Relaxed structures: MnFe3B4

In MnFe3B4, every Mn atom was replaced by Ti, Co or Nd. Each began in the structure of MnFe3B4, and the atoms and the lattice relaxed within its symmetry.

MnFe3B4 (Pm), spin-polarized, relaxed in PBE (VASP):
{"group": "Pm", "cell": {"a": 4.032, "b": 2.956, "c": 5.41, "beta": 90.07}, "sites": [["B", "1a", 0.1174, 0, 0.9685], ["B", "1a", 0.3812, 0, 0.463], ["B", "1b", 0.6165, 0.5, 0.5317], ["B", "1b", 0.8835, 0.5, 0.0368], ["Fe", "1a", 0.8794, 0, 0.3233], ["Fe", "1b", 0.1198, 0.5, 0.6818], ["Fe", "1b", 0.3809, 0.5, 0.1745], ["Mn", "1a", 0.6213, 0, 0.8204]]}

TiFe3B4 (Pm), held on the lattice of MnFe3B4, spin-polarized, relaxed in PBE (VASP):
{"group": "Pm", "cell": {"a": 4.032, "b": 2.956, "c": 5.41, "beta": 90.07}, "sites": [["B", "1a", 0.1202, 0, 0.9874], ["B", "1a", 0.3664, 0, 0.4484], ["B", "1b", 0.5994, 0.5, 0.5062], ["B", "1b", 0.9024, 0.5, 0.0546], ["Fe", "1a", 0.8752, 0, 0.3284], ["Fe", "1b", 0.1227, 0.5, 0.6963], ["Fe", "1b", 0.3897, 0.5, 0.1601], ["Ti", "1a", 0.6241, 0, 0.8185]]}
